Relaxed structures: MnZrO2Br2

In MnZrO2Br2, every Zr atom was replaced by Ti, Sn or Hf. Each began in the structure of MnZrO2Br2, and the atoms and the lattice relaxed within its symmetry.

MnTiO2Br2 (Pmm2), held on the lattice of MnZrO2Br2, spin-polarized, relaxed in rev-vdW-DF2 (VASP):
{"group": "Pmm2", "cell": {"a": 3.611, "b": 3.982, "c": 8.592}, "sites": [["Br", "1a", 0, 0, 0.3135], ["Br", "1d", 0.5, 0.5, 0.6787], ["Mn", "1b", 0, 0.5, 0.8845], ["O", "1a", 0, 0, 0.9787], ["O", "1d", 0.5, 0.5, 0.0581], ["Ti", "1c", 0.5, 0, 0.0865]]}
